Relaxed structures: GaAl3O6

One point defect at a time was put into GaAl3O6: Ga vacancy; Li interstitial; H interstitial. The perfect cell has 40 atoms. Its lattice was held, and the atoms relaxed.

A neutral Ga vacancy in GaAl3O6 (R3), 40-atom cell, spin-polarized, relaxed in PBEsol (VASP):
{"group": "R3", "cell": {"a": 9.665, "c": 13.121}, "sites": [["Al", "3a", 0, 0, 0.1463], ["Al", "3a", 0, 0, 0.3535], ["Al", "3a", 0, 0, 0.6674], ["Al", "9b", 0.1669, 0.8315, 0.9839], ["Al", "9b", 0.1676, 0.3363, 0.6863], ["Al", "9b", 0.1682, 0.8257, 0.48], ["Ga", "9b", 0.1667, 0.3359, 0.1915], ["O", "9b", 0.0126, 0.337, 0.0825], ["O", "9b", 0.0143, 0.8386, 0.078], ["O", "9b", 0.0195, 0.677, 0.581], ["O", "9b", 0.0201, 0.1779, 0.5845], ["O", "9b", 0.1431, 0.4607, 0.5842], ["O", "9b", 0.1518, 0.0058, 0.2498], ["O", "9b", 0.1632, 0.163, 0.7423], ["O", "9b", 0.164, 0.6766, 0.0809]]}

A neutral Li interstitial in GaAl3O6 (R3), 40-atom cell, relaxed in PBEsol (VASP):
{"group": "R3", "cell": {"a": 9.665, "c": 13.121}, "sites": [["Al", "3a", 0, 0, 0.1721], ["Al", "3a", 0, 0, 0.6382], ["Al", "3a", 0, 0, 0.8356], ["Al", "9b", 0.002, 0.4997, 0.8518], ["Al", "9b", 0.1661, 0.8309, 0.9801], ["Al", "9b", 0.1677, 0.8319, 0.4843], ["Ga", "3a", 0, 0, 0.3806], ["Ga", "9b", 0.0001, 0.4975, 0.36], ["Li", "3a", 0, 0, 0.0022], ["O", "9b", 0.0138, 0.8353, 0.5769], ["O", "9b", 0.0148, 0.3392, 0.5808], ["O", "9b", 0.0179, 0.17, 0.0851], ["O", "9b", 0.0191, 0.6791, 0.0821], ["O", "9b", 0.1452, 0.4633, 0.0845], ["O", "9b", 0.1544, 0.0112, 0.7448], ["O", "9b", 0.161, 0.1607, 0.2485], ["O", "9b", 0.1699, 0.6741, 0.5789]]}

A neutral H interstitial in GaAl3O6 (R3), 40-atom cell, relaxed in PBEsol (VASP):
41
Lattice="4.8324 -2.79 4.3736 -4.8324 -2.79 4.3736 0 -5.5799 -4.3736" pbc="T T T"
Al -0.023 -5.587 -2.41
O 0.643 -4.291 -1.082
O 0.799 -6.828 -1.029
O -1.395 -5.743 -1.039
Al -2.412 -7.014 -0.185
Al 0.006 -2.795 -0.15
Al 2.355 -7.039 0.012
Al -0.009 -5.598 0.278
O 1.646 -8.35 1.077
O -3.202 -8.285 1.072
O -0.925 -7.024 1.115
O 3.938 -6.997 1.062
O -3.127 -5.663 1.081
O 1.65 -5.649 1.073
O -0.779 -4.09 1.073
O 1.498 -2.815 1.087
O -0.731 -1.492 1.107
Al 0.088 -8.349 1.933
Al -2.41 -4.161 1.943
Al 2.39 -4.206 1.961
H -1.799 -9.198 2.457
Ga -2.461 -6.911 2.522
Ga 0.012 -2.788 2.575
Ga 2.413 -6.967 2.786
O -1.618 -8.553 3.214
O 0.763 -9.591 3.311
O -1.651 -5.399 3.32
O 3.247 -5.31 3.332
O -3.86 -4.27 3.3
O 0.946 -4.289 3.31
O -1.761 -2.921 3.3
O 3.048 -2.866 3.324
O 0.483 -7.147 3.351
Al -0.035 -5.597 4.22
Al -2.448 -4.201 4.61
Al 2.424 -4.214 4.643
Al 0.032 -8.396 4.709
O 1.473 -5.618 5.447
O -0.806 -6.896 5.459
O -0.788 -4.247 5.502
Ga -0.029 -5.608 6.971
